Relaxed structures: Ba2LaTaO6

In Ba2LaTaO6, every Ba atom was replaced by Mg, Sn or Pb. Each began in the structure of Ba2LaTaO6, and the atoms and the lattice relaxed within its symmetry.

Pb2LaTaO6 (C2/m), held on the lattice of Ba2LaTaO6, relaxed in PBEsol (VASP):
{"group": "C2/m", "cell": {"a": 10.486, "b": 6.063, "c": 6.148, "beta": 125.12}, "sites": [["La", "2a", 0, 0, 0], ["O", "4i", 0.2217, 0.5, 0.8181], ["O", "8j", 0.0615, 0.2657, 0.3396], ["Pb", "4i", 0.2463, 0, 0.7086], ["Ta", "2d", 0, 0.5, 0.5]]}
